Relaxed structures: AuAl2

In AuAl2, every Al atom was replaced by Zn, Ga or In. Each began in the structure of AuAl2, and the atoms and the lattice relaxed within its symmetry.

AuAl2 (Fm-3m), relaxed in WC (GPAW):
{"group": "Fm-3m", "cell": {"a": 6.016}, "sites": [["Al", "8c", 0.25, 0.25, 0.25], ["Au", "4a", 0, 0, 0]]}

AuZn2 (Fm-3m), unstable to distortion according to a learned potential, relaxed in WC (GPAW):
{"group": "Fm-3m", "cell": {"a": 6.005}, "sites": [["Au", "4a", 0, 0, 0], ["Zn", "8c", 0.25, 0.25, 0.25]]}

AuIn2 (Fm-3m), relaxed in WC (GPAW):
{"group": "Fm-3m", "cell": {"a": 6.543}, "sites": [["Au", "4a", 0, 0, 0], ["In", "8c", 0.25, 0.25, 0.25]]}

AuZn2 (Fm-3m), held on the lattice of AuAl2, relaxed in WC (GPAW):
{"group": "Fm-3m", "cell": {"a": 6.016}, "sites": [["Au", "4a", 0, 0, 0], ["Zn", "8c", 0.25, 0.25, 0.25]]}
